Relaxed structures: Y3Zn4Al7

In Y3Zn4Al7, one Zn atom in 12 (9-fold site) was replaced by Mg, Ga or Hg. All runs used one cell of 42 atoms, in which the atoms and the lattice relaxed.

Y3Zn4Al7 (C2/m), relaxed in r2SCAN:
{"group": "C2/m", "cell": {"a": 15.804, "b": 4.176, "c": 9.792, "beta": 127.32}, "sites": [["Al", "2c", 0, 0, 0.5], ["Al", "4i", 0.0067, 0.5, 0.2907], ["Al", "4i", 0.1574, 0, 0.4243], ["Al", "4i", 0.1693, 0.5, 0.0267], ["Y", "2a", 0, 0, 0], ["Y", "4i", 0.1843, 0.5, 0.69], ["Zn", "4i", 0.1292, 0, 0.8503], ["Zn", "4i", 0.1587, 0.5, 0.271]]}

Y3Zn4Al7 (C2/m), relaxed in PBEsol:
{"group": "C2/m", "cell": {"a": 15.699, "b": 4.148, "c": 9.754, "beta": 127.3}, "sites": [["Al", "2c", 0, 0, 0.5], ["Al", "4i", 0.0068, 0.5, 0.2911], ["Al", "4i", 0.1583, 0, 0.4251], ["Al", "4i", 0.1709, 0.5, 0.0277], ["Y", "2a", 0, 0, 0], ["Y", "4i", 0.1839, 0.5, 0.6896], ["Zn", "4i", 0.1282, 0, 0.8494], ["Zn", "4i", 0.1582, 0.5, 0.2691]]}

Y3Zn4Al7 (C2/m), relaxed in HSE06:
{"group": "C2/m", "cell": {"a": 15.919, "b": 4.206, "c": 9.886, "beta": 127.88}, "sites": [["Al", "2c", 0, 0, 0.5], ["Al", "4i", 0.0059, 0.5, 0.2927], ["Al", "4i", 0.1554, 0, 0.4238], ["Al", "4i", 0.1654, 0.5, 0.0278], ["Y", "2a", 0, 0, 0], ["Y", "4i", 0.1848, 0.5, 0.6901], ["Zn", "4i", 0.1338, 0, 0.8555], ["Zn", "4i", 0.158, 0.5, 0.273]]}

Mg substituting for Zn (9-fold site) in Y3Zn4Al7 (C2/m), 1 in 12, relaxed in r2SCAN:
42
Lattice="-6.0404 0 7.8078 7.9398 -6.3109 -0.022 7.9398 6.3109 -0.022" pbc="T T T"
Y 7.903 -2.104 0.014
Y 7.939 2.123 -0.013
Y 7.939 6.291 -0.013
Al 2.491 -2.104 0.216
Al 10.342 0.109 0.235
Al 2.402 1.995 0.257
Zn 12.841 -0.032 1.036
Zn 4.96 -2.104 1.12
Zn 4.901 2.136 1.058
Zn 8.774 -4.227 2.144
Zn 8.774 0.02 2.144
Zn 8.828 4.207 2.132
Al 6.259 -4.237 2.247
Al 6.259 0.03 2.247
Al 6.276 4.207 2.256
Y 11.045 -2.104 2.369
Y 3.138 -0.013 2.423
Y 11.078 2.116 2.401
Al 7.848 -2.104 3.26
Al -0.077 -0.021 3.314
Al 7.862 2.124 3.292
Al 4.971 -2.104 3.835
Al 4.93 2.12 3.847
Al 4.93 6.294 3.847
Al 2.031 -2.104 4.536
Al 9.928 0.005 4.469
Al 1.989 2.098 4.491
Y 6.734 0.025 5.329
Y -1.22 -2.104 5.38
Y -1.206 2.079 5.351
Al 3.564 -4.286 5.515
Al 3.564 0.078 5.515
Al 3.587 4.207 5.495
Zn 1.067 4.207 5.611
Zn 1.031 -4.203 5.673
Zn 1.031 -0.005 5.673
Zn -3.05 -0.023 6.645
Zn 4.89 2.127 6.623
Mg 4.881 -2.104 6.689
Al -0.596 0.003 7.575
Al 7.344 2.101 7.553
Al -0.439 4.207 7.562

Mg substituting for Zn (9-fold site) in Y3Zn4Al7 (C2/m), 1 in 12, relaxed in PBEsol:
42
Lattice="-6.011 0 7.7826 7.8903 -6.2679 -0.0303 7.8903 6.2679 -0.0303" pbc="T T T"
Y 7.853 -2.089 0.007
Y 7.89 2.108 -0.023
Y 7.89 6.249 -0.023
Al 2.495 -2.089 0.216
Al 10.279 0.116 0.233
Al 2.389 1.973 0.263
Zn 12.762 -0.038 1.018
Zn 4.871 2.127 1.049
Zn 4.941 -2.089 1.127
Zn 8.714 -4.198 2.12
Zn 8.714 0.02 2.12
Zn 8.773 4.179 2.092
Al 6.21 -4.217 2.235
Al 6.21 0.038 2.235
Al 6.23 4.179 2.244
Y 10.969 -2.089 2.353
Y 3.117 -0.013 2.412
Y 11.007 2.103 2.382
Al 7.791 -2.089 3.239
Al -0.068 -0.026 3.308
Al 7.822 2.115 3.278
Al 4.923 -2.089 3.829
Al 4.896 2.106 3.822
Al 4.896 6.252 3.822
Al 9.858 0.012 4.436
Al 1.994 -2.089 4.505
Al 1.968 2.077 4.466
Y 6.688 0.025 5.297
Y -1.202 2.065 5.327
Y -1.222 -2.089 5.357
Al 3.543 -4.246 5.481
Al 3.543 0.068 5.481
Al 3.564 4.179 5.461
Zn 1.059 4.179 5.582
Zn 1.019 -4.172 5.667
Zn 1.019 -0.006 5.667
Zn -3.046 -0.021 6.608
Zn 4.844 2.111 6.577
Mg 4.857 -2.089 6.678
Al -0.617 0.001 7.539
Al 7.273 2.088 7.509
Al -0.43 4.179 7.52

Mg substituting for Zn (9-fold site) in Y3Zn4Al7 (C2/m), 1 in 12, relaxed in HSE06:
42
Lattice="-6.1166 0 7.8553 7.9961 -6.3456 -0.0559 7.9961 6.3456 -0.0559" pbc="T T T"
Y 7.965 -2.115 -0.023
Y 7.996 2.133 -0.048
Y 7.996 6.328 -0.048
Al 10.35 0.089 0.203
Al 10.45 4.23 0.155
Al 2.354 2.026 0.259
Zn 12.883 -0.039 0.938
Zn 4.887 2.154 0.994
Zn 4.953 -2.115 1.07
Zn 8.803 -4.251 2.137
Zn 8.803 0.021 2.137
Zn 8.859 4.23 2.105
Al 6.263 -4.266 2.237
Al 6.263 0.036 2.237
Al 6.281 4.23 2.238
Y 11.097 -2.115 2.351
Y 3.137 -0.01 2.415
Y 11.133 2.126 2.359
Al 7.849 -2.115 3.227
Al -0.124 -0.028 3.318
Al 7.872 2.143 3.262
Al 4.973 -2.115 3.843
Al 4.949 2.13 3.837
Al 4.949 6.331 3.837
Al 10.021 0.014 4.448
Al 2.043 -2.115 4.532
Al 2.025 2.101 4.504
Y 6.776 0.024 5.303
Y -1.247 -2.115 5.396
Y -1.221 2.091 5.359
Al 3.599 -4.286 5.505
Al 3.599 0.055 5.505
Al 3.619 4.23 5.488
Zn 1.076 4.23 5.597
Zn 1.039 -4.223 5.669
Zn 1.039 -0.008 5.669
Mg 4.941 -2.115 6.736
Zn -3.059 -0.009 6.721
Zn 4.937 2.124 6.665
Al -0.57 -4.235 7.588
Al -0.57 0.004 7.588
Al -0.422 4.23 7.566

Ga substituting for Zn (9-fold site) in Y3Zn4Al7 (C2/m), 1 in 12, relaxed in r2SCAN:
42
Lattice="-5.947 0 7.7906 7.8908 -6.257 0.0349 7.8908 6.257 0.0349" pbc="T T T"
Al 2.529 -2.086 0.219
Al 2.517 2.03 0.241
Al 10.407 0.056 0.276
Zn 4.974 -2.086 1.182
Zn 12.859 -0.001 1.234
Zn 4.968 2.087 1.199
Zn 8.777 -4.174 2.162
Zn 8.777 0.002 2.162
Zn 8.788 4.171 2.152
Al 6.266 -4.173 2.285
Al 6.266 0.002 2.285
Al 6.27 4.171 2.312
Y 11.025 -2.086 2.464
Y 3.146 -0.006 2.46
Y 11.037 2.092 2.495
Al 7.846 -2.086 3.349
Al -0.034 -0.001 3.321
Al 7.856 2.087 3.355
Al 4.924 -2.086 3.9
Al 4.923 2.09 3.923
Al 4.923 6.253 3.923
Al 1.976 -2.086 4.51
Al 9.865 0 4.534
Al 1.974 2.086 4.499
Y -1.197 -2.086 5.387
Y 6.687 -0.011 5.415
Y -1.204 2.097 5.38
Al 3.556 -4.187 5.569
Al 3.556 0.015 5.569
Al 3.566 4.171 5.562
Zn 1.044 -4.173 5.705
Zn 1.044 0.002 5.705
Zn 1.055 4.171 5.691
Zn -3.024 -0.007 6.608
Zn 4.867 2.093 6.643
Ga 4.879 -2.086 6.723
Al -0.591 0.006 7.601
Al 7.3 2.08 7.636
Al -0.52 4.171 7.617
Y 1.943 -6.252 7.822
Y 1.953 -2.086 7.822
Y 1.943 2.081 7.822

Ga substituting for Zn (9-fold site) in Y3Zn4Al7 (C2/m), 1 in 12, relaxed in PBEsol:
42
Lattice="-5.9177 0 7.7624 7.8434 -6.2171 0.0283 7.8434 6.2171 0.0283" pbc="T T T"
Al 2.53 -2.072 0.224
Al 2.514 2.01 0.245
Al 10.357 0.063 0.274
Zn 4.952 -2.072 1.182
Zn 12.788 -0.002 1.221
Zn 4.944 2.074 1.193
Zn 8.726 -4.147 2.133
Zn 8.726 0.003 2.133
Zn 8.738 4.145 2.123
Al 6.226 -4.148 2.275
Al 6.226 0.003 2.275
Al 6.23 4.145 2.301
Y 10.958 -2.072 2.444
Y 3.129 -0.007 2.451
Y 10.972 2.079 2.479
Al 7.805 -2.072 3.333
Al -0.028 -0.002 3.312
Al 7.815 2.074 3.341
Al 4.889 -2.072 3.882
Al 4.89 2.076 3.901
Al 4.89 6.213 3.901
Al 1.952 -2.072 4.486
Al 9.793 0 4.501
Al 1.95 2.072 4.473
Y -1.197 -2.072 5.361
Y 6.639 -0.013 5.385
Y -1.205 2.085 5.357
Al 3.53 -4.161 5.538
Al 3.53 0.016 5.538
Al 3.54 4.145 5.53
Zn 1.028 -4.147 5.694
Zn 1.028 0.002 5.694
Zn 1.041 4.145 5.676
Zn -3.019 -0.009 6.574
Zn 4.824 2.081 6.602
Ga 4.836 -2.072 6.689
Al -0.609 0.005 7.562
Al 7.234 2.067 7.591
Al -0.529 4.145 7.579
Y 1.925 -6.213 7.787
Y 1.936 -2.072 7.788
Y 1.925 2.068 7.787

Ga substituting for Zn (9-fold site) in Y3Zn4Al7 (C2/m), 1 in 12, relaxed in HSE06:
42
Lattice="-6.033 0 7.8414 7.9444 -6.2993 -0.011 7.9444 6.2993 -0.011" pbc="T T T"
Al 10.41 0.048 0.224
Al 2.466 2.052 0.235
Al 10.416 4.2 0.205
Zn 4.958 -2.1 1.112
Zn 12.9 0.001 1.123
Zn 4.955 2.099 1.134
Zn 8.802 -4.199 2.131
Zn 8.802 0 2.131
Zn 8.808 4.2 2.12
Al 6.269 -4.199 2.266
Al 6.269 0 2.266
Al 6.271 4.2 2.294
Y 11.078 -2.1 2.41
Y 3.146 -0.005 2.448
Y 11.09 2.105 2.437
Al 7.851 -2.1 3.307
Al -0.083 0 3.321
Al 7.862 2.1 3.31
Al 4.931 -2.1 3.88
Al 4.932 2.103 3.906
Al 4.932 6.296 3.906
Al 1.992 -2.1 4.511
Al 9.935 -0.001 4.491
Al 1.99 2.1 4.502
Y -1.23 -2.1 5.403
Y 6.707 -0.013 5.386
Y -1.237 2.113 5.397
Al 3.576 -4.209 5.549
Al 3.576 0.01 5.549
Al 3.582 4.2 5.541
Zn 1.043 -4.201 5.691
Zn 1.043 0.002 5.691
Zn 1.05 4.2 5.685
Ga 4.913 -2.1 6.745
Zn -3.039 -0.006 6.684
Zn 4.906 2.106 6.673
Al -0.564 0.006 7.607
Al 7.381 2.094 7.596
Al -0.511 4.2 7.628
Y 1.911 -6.292 7.826
Y 1.925 -2.1 7.823
Y 1.911 2.092 7.826

Hg substituting for Zn (9-fold site) in Y3Zn4Al7 (C2/m), 1 in 12, relaxed in r2SCAN:
42
Lattice="-5.9895 0 7.7959 7.9245 -6.2892 0.0178 7.9245 6.2892 0.0178" pbc="T T T"
Y 7.889 -2.096 0.039
Al 2.51 -2.096 0.216
Al 10.396 0.1 0.276
Al 2.471 1.996 0.258
Zn 4.967 -2.096 1.149
Zn 12.886 -0.004 1.186
Zn 4.961 2.1 1.168
Zn 8.814 4.193 2.141
Zn 8.791 -4.198 2.164
Zn 8.791 0.005 2.164
Al 6.274 -4.197 2.275
Al 6.274 0.004 2.275
Al 6.282 4.193 2.302
Y 11.061 -2.096 2.439
Y 3.147 -0.009 2.446
Y 11.072 2.105 2.464
Al 7.86 -2.096 3.319
Al -0.052 -0.013 3.312
Al 7.873 2.109 3.33
Al 4.95 -2.096 3.877
Al 4.93 2.102 3.907
Al 4.93 6.284 3.907
Al 1.992 -2.096 4.504
Al 9.915 0.001 4.519
Al 1.99 2.096 4.501
Y -1.206 -2.096 5.384
Y 6.741 0.023 5.377
Y -1.184 2.074 5.36
Al 3.566 -4.245 5.541
Al 3.566 0.052 5.541
Al 3.582 4.193 5.54
Zn 1.052 -4.184 5.694
Zn 1.052 -0.009 5.694
Zn 1.063 4.193 5.656
Zn -3.037 -0.018 6.619
Zn 4.888 2.114 6.637
Hg 4.919 -2.096 6.742
Al -0.591 0.008 7.59
Al 7.333 2.088 7.608
Al -0.457 4.193 7.607
Y 1.933 2.1 7.808
Y 1.933 6.286 7.808

Hg substituting for Zn (9-fold site) in Y3Zn4Al7 (C2/m), 1 in 12, relaxed in PBEsol:
42
Lattice="-5.9575 0 7.7714 7.8718 -6.2483 0.0098 7.8718 6.2483 0.0098" pbc="T T T"
Y 7.836 -2.083 0.032
Al 2.511 -2.083 0.219
Al 10.342 0.108 0.273
Al 2.47 1.975 0.263
Zn 4.944 -2.083 1.151
Zn 12.807 -0.006 1.171
Zn 4.935 2.089 1.161
Zn 8.732 -4.17 2.134
Zn 8.732 0.005 2.134
Zn 8.756 4.166 2.109
Al 6.227 -4.172 2.264
Al 6.227 0.006 2.264
Al 6.236 4.166 2.291
Y 10.984 -2.083 2.418
Y 3.127 -0.01 2.438
Y 10.998 2.093 2.448
Al 7.809 -2.083 3.303
Al -0.044 -0.014 3.306
Al 7.827 2.096 3.315
Al 4.907 -2.083 3.867
Al 4.895 2.088 3.883
Al 4.895 6.243 3.883
Al 1.966 -2.083 4.481
Al 9.836 0.004 4.485
Al 1.964 2.079 4.475
Y 6.689 0.022 5.348
Y -1.183 2.061 5.338
Y -1.205 -2.083 5.36
Al 3.54 -4.212 5.511
Al 3.54 0.047 5.511
Al 3.555 4.166 5.508
Zn 1.05 4.166 5.639
Zn 1.035 -4.156 5.687
Zn 1.035 -0.009 5.687
Zn -3.033 -0.019 6.583
Zn 4.839 2.102 6.593
Hg 4.871 -2.083 6.717
Al -0.613 0.007 7.555
Al 7.258 2.076 7.564
Al -0.466 4.166 7.569
Y 1.913 2.087 7.775
Y 1.913 6.245 7.775

Hg substituting for Zn (9-fold site) in Y3Zn4Al7 (C2/m), 1 in 12, relaxed in HSE06:
42
Lattice="-6.0704 0 7.8421 7.9779 -6.3301 -0.0233 7.9779 6.3301 -0.0233" pbc="T T T"
Y 7.949 -2.11 -0.006
Al 10.404 0.082 0.228
Al 10.43 4.22 0.193
Al 2.427 2.028 0.251
Zn 4.949 -2.11 1.077
Zn 12.928 -0.003 1.084
Zn 4.95 2.113 1.108
Zn 8.818 -4.222 2.137
Zn 8.818 0.002 2.137
Zn 8.834 4.22 2.118
Al 6.278 -4.221 2.261
Al 6.278 0.001 2.261
Al 6.283 4.22 2.285
Y 11.113 -2.11 2.397
Y 3.145 -0.006 2.434
Y 11.123 2.116 2.411
Al 7.865 -2.11 3.282
Al -0.102 -0.01 3.312
Al 7.876 2.12 3.289
Al 4.956 -2.11 3.861
Al 4.941 2.114 3.894
Al 4.941 6.326 3.894
Al 2.018 -2.11 4.506
Al 9.987 0 4.481
Al 2.009 2.11 4.504
Y -1.232 -2.11 5.397
Y 6.767 0.021 5.351
Y -1.211 2.089 5.374
Al 3.591 -4.267 5.521
Al 3.591 0.047 5.521
Al 3.603 4.22 5.522
Zn 1.059 4.22 5.65
Zn 1.055 -4.211 5.679
Zn 1.055 -0.009 5.679
Zn -3.045 -0.015 6.698
Zn 4.933 2.125 6.675
Hg 4.956 -2.11 6.751
Al -0.56 -4.229 7.596
Al -0.56 0.009 7.596
Al -0.457 4.22 7.614
Y 9.885 -0.002 7.789
Y 1.907 2.112 7.812
